Crystal record: Rb2CuAsCl6 (P-3m1)

Rb2CuAsCl6 was built from Rb2CuBiCl6 (P-3m1; itself made from RbNiBr3 by substitution) by replacing Bi by As.

Method
GPAW relaxed the cell in PBEsol, with GPAW's PBE PAW data sets, plane waves to 550 eV, Gaussian smearing of 0.02 eV. A copy was also relaxed with the machine-learned potential PET-OMat-S.

Computing times, on virtual CPUs of a shared server
Method | k-points | One run
PBEsol (GPAW) | 5×5×5 | 3 min on 2 CPUs
PET-OMat-S | n/a | under 1 s on 1 CPU
One run is the wall time to compute the 10-atom cell from scratch, at fixed geometry with those k-points, plus any analysis of its bands, orbitals and charges, which differs between methods.

A machine-learned potential finds that this structure, once disturbed, distorts and gains at least 37 meV per atom.

Structure
data_Rb2CuAsCl6
_symmetry_space_group_name_H-M 'P-3m1'
_symmetry_Int_Tables_number 164
_cell_length_a 7.037
_cell_length_b 7.037
_cell_length_c 5.918
_cell_angle_alpha 90
_cell_angle_beta 90
_cell_angle_gamma 120
loop_
_atom_site_label
_atom_site_fract_x
_atom_site_fract_y
_atom_site_fract_z
Cl1 0.1657 0.3313 0.253
Cu1 0 0 0
Rb1 0.6667 0.3333 0.257
As1 0 0 0.5

Cu has 2 As at 2.96 and 6 Cl at 2.51 Å.

Stability
At 0 K, PET-OMat-S finds it unstable, with imaginary vibration at the zone centre (down to 53i cm⁻¹).

Properties
Method | Band gap (eV) | Formation energy (eV/atom) | Volume per atom (Å³) | Harmonic-mean electron mass (m_e)
PBEsol | 1.44 | −1.207 | 25.38 | 0.574
PET-OMat-S | n/a | −1.300 | 27.81 | n/a

In PBEsol the gap is direct; the valence edge is mainly Cu d; the conduction edge is mainly As p and Cl p.